Relaxed structures: TiVSn2O8

In TiVSn2O8, every V atom was replaced by Cr or Mn. Each began in the structure of TiVSn2O8, and the atoms and the lattice relaxed within its symmetry.

TiVSn2O8 (Immm), spin-polarized, relaxed in r2SCAN:
{"group": "Immm", "cell": {"a": 6.172, "b": 6.547, "c": 6.587}, "sites": [["O", "4g", 0, 0.2085, 0], ["O", "4h", 0, 0.2965, 0.5], ["O", "8m", 0.25, 0, 0.3128], ["Sn", "4e", 0.249, 0.5, 0.5], ["Ti", "2c", 0, 0, 0.5], ["V", "2d", 0, 0.5, 0]]}

TiMnSn2O8 (Immm), spin-polarized, relaxed in PBEsol:
{"group": "Immm", "cell": {"a": 6.123, "b": 6.532, "c": 6.578}, "sites": [["Mn", "2d", 0, 0.5, 0], ["O", "4g", 0, 0.2068, 0], ["O", "4h", 0, 0.2951, 0.5], ["O", "8m", 0.2437, 0.5, 0.183], ["Sn", "4e", 0.2488, 0.5, 0.5], ["Ti", "2c", 0, 0, 0.5]]}
